Relaxed structures: Ta3V4Sn

One point defect at a time was put into Ta3V4Sn: V-on-Ta antisite (site 1 of 3); Ta vacancy (site 3 of 3). The perfect cell has 32 atoms. Its lattice was held, and the atoms relaxed.

Ta3V4Sn (P4/mmm), relaxed in r2SCAN+D3(BJ)+SOC:
{"group": "P4/mmm", "cell": {"a": 4.472, "c": 6.272}, "sites": [["Sn", "1d", 0.5, 0.5, 0.5], ["Ta", "1a", 0, 0, 0], ["Ta", "1b", 0, 0, 0.5], ["Ta", "1c", 0.5, 0.5, 0], ["V", "4i", 0, 0.5, 0.237]]}

A neutral V-on-Ta antisite (site 1 of 3) in Ta3V4Sn (P4/mmm), 32-atom cell, relaxed in r2SCAN:
{"group": "I4/mmm", "cell": {"a": 9.012, "c": 12.593}, "sites": [["Sn", "8f", 0.25, 0.25, 0.25], ["Ta", "2b", 0, 0, 0.5], ["Ta", "4c", 0, 0.5, 0], ["Ta", "4d", 0, 0.5, 0.25], ["Ta", "4e", 0, 0, 0.2504], ["Ta", "8h", 0.2492, 0.2492, 0], ["V", "2a", 0, 0, 0], ["V", "16n", 0, 0.2432, 0.1167], ["V", "16n", 0, 0.2505, 0.3826]]}

A neutral V-on-Ta antisite (site 1 of 3) in Ta3V4Sn (P4/mmm), 32-atom cell, relaxed in PBEsol:
{"group": "I4/mmm", "cell": {"a": 8.938, "c": 12.526}, "sites": [["Sn", "8f", 0.25, 0.25, 0.25], ["Ta", "2b", 0, 0, 0.5], ["Ta", "4c", 0, 0.5, 0], ["Ta", "4d", 0, 0.5, 0.25], ["Ta", "4e", 0, 0, 0.2501], ["Ta", "8h", 0.2489, 0.2489, 0], ["V", "2a", 0, 0, 0], ["V", "16n", 0, 0.2433, 0.1164], ["V", "16n", 0, 0.2508, 0.3832]]}

A neutral V-on-Ta antisite (site 1 of 3) in Ta3V4Sn (P4/mmm), 32-atom cell, relaxed in r2SCAN+D3(BJ)+SOC:
{"group": "I4/mmm", "cell": {"a": 8.944, "c": 12.544}, "sites": [["Sn", "8f", 0.25, 0.25, 0.25], ["Ta", "2b", 0, 0, 0.5], ["Ta", "4c", 0, 0.5, 0], ["Ta", "4d", 0, 0.5, 0.25], ["Ta", "4e", 0, 0, 0.2503], ["Ta", "8h", 0.2492, 0.2492, 0], ["V", "2a", 0, 0, 0], ["V", "16n", 0, 0.2435, 0.1169], ["V", "16n", 0, 0.2506, 0.3823]]}

A neutral Ta vacancy (site 3 of 3) in Ta3V4Sn (P4/mmm), 32-atom cell, relaxed in r2SCAN:
{"group": "I4/mmm", "cell": {"a": 9.012, "c": 12.593}, "sites": [["Sn", "4d", 0, 0.5, 0.25], ["Sn", "4e", 0, 0, 0.2557], ["Ta", "2b", 0, 0, 0.5], ["Ta", "4c", 0, 0.5, 0], ["Ta", "8f", 0.25, 0.25, 0.25], ["Ta", "8h", 0.2461, 0.2461, 0.5], ["V", "16n", 0, 0.238, 0.1153], ["V", "16n", 0, 0.2517, 0.3818]]}

A neutral Ta vacancy (site 3 of 3) in Ta3V4Sn (P4/mmm), 32-atom cell, relaxed in PBEsol:
{"group": "I4/mmm", "cell": {"a": 8.938, "c": 12.526}, "sites": [["Sn", "4d", 0, 0.5, 0.25], ["Sn", "4e", 0, 0, 0.2553], ["Ta", "2b", 0, 0, 0.5], ["Ta", "4c", 0, 0.5, 0], ["Ta", "8f", 0.25, 0.25, 0.25], ["Ta", "8h", 0.2473, 0.2473, 0.5], ["V", "16n", 0, 0.2388, 0.1153], ["V", "16n", 0, 0.2519, 0.3826]]}

A neutral Ta vacancy (site 3 of 3) in Ta3V4Sn (P4/mmm), 32-atom cell, relaxed in r2SCAN+D3(BJ)+SOC:
{"group": "I4/mmm", "cell": {"a": 8.944, "c": 12.544}, "sites": [["Sn", "4d", 0, 0.5, 0.25], ["Sn", "4e", 0, 0, 0.2557], ["Ta", "2b", 0, 0, 0.5], ["Ta", "4c", 0, 0.5, 0], ["Ta", "8f", 0.25, 0.25, 0.25], ["Ta", "8h", 0.2467, 0.2467, 0.5], ["V", "16n", 0, 0.2379, 0.1157], ["V", "16n", 0, 0.2519, 0.3817]]}
